Computed properties of YGeNO2 (Imma)

This crystal was modelled from LaGeNO2 (Imma; itself made from LaTiNO2 by substitution) by replacing La by Y.

The geometry is from HSE06 (our DFT code, 420 eV cutoff) under symmetry constraints. Single-point runs followed with mBJ (VASP). Values from r2SCAN (our DFT code) and the machine-learned potential MACE-MPA-0 follow a separate relaxation.

Computing times, on virtual CPUs of a shared AMD EPYC server
Method | k-points | One run
HSE06 (our DFT code) | 6×6×6 | 82 s on 2 CPUs
HSE06 (VASP) | 3×3×3 | not given
r2SCAN (our DFT code) | 6×6×6 | 29 s on 1 CPU
mBJ (VASP) | 6×6×6 | not given
TASK (VASP) | 6×6×6 | not given
HSE06+BSE (VASP) | 7×7×7 | not given
MACE-MPA-0 | n/a | under 1 s on 1 CPU
One run is the wall time to compute the 10-atom cell from scratch, at fixed geometry with those k-points, plus any analysis of its bands, orbitals and charges, which differs between methods. Semilocal runs correct the energies, forces and stresses of HSE06 (VASP) for a coarse k-mesh, and a single run's time leaves them out. The time of a method with +BSE in its name includes its semilocal bands and screening, but not the run whose gap it borrows.

A machine-learned potential finds that this structure, once disturbed, distorts and gains at least 38 meV per atom.

Orthorhombic, Imma (No. 74), with a = 5.293 Å, b = 7.394 Å, c = 5.442 Å
N 4e (0, 1/4, 0.410)
O 8g (1/4, 0.051, 3/4)
Ge 4b (0, 0, 1/2)
Y 4e (0, 3/4, 0.006)

Y has 1 N at 2.26 and 4 O at 2.38 Å; Ge has 2 N at 1.91 and 4 O at 1.94 Å.

Property | Method and value
Band gap (eV) | HSE06 gives 2.95, r2SCAN gives 2.06, mBJ gives 2.78
Formation energy (eV/atom) | HSE06 gives −1.851, r2SCAN gives −1.992, MACE-MPA-0 gives −1.851
Volume per atom (Å³) | HSE06 gives 10.65, r2SCAN gives 10.73, MACE-MPA-0 gives 11.09
Harmonic-mean electron mass (m_e) | r2SCAN gives 0.697, mBJ gives 0.734
Harmonic-mean hole mass (m_e) | r2SCAN gives 0.76, mBJ gives 0.94
Highest TO phonon at Γ (cm⁻¹) | MACE-MPA-0 gives 721

In HSE06 the gap is direct; the valence edge is mainly N p. Local-orbital BLYP in the program SIESTA disagrees on the harmonic-mean electron mass, giving 0.941 m_e. Excitons were added by the Bethe-Salpeter equation (HSE06+BSE, in VASP), on r2SCAN bands moved rigidly to the gap of HSE06. The equation's k-mesh and limited bands can put its refractive index 5% off, or 10% near the absorption edge. HSE06's gap is often 1 to 3 eV too narrow in a wide-gap crystal, and about 1 eV in a thin film, which puts the excitons too low by as much, and an index up to 15% too high. In HSE06+BSE, the mean refractive index at 589 nm is 2.40.

At 0 K, PBEsol in our DFT code finds it unstable, with imaginary vibration at the zone centre (down to 54i cm⁻¹).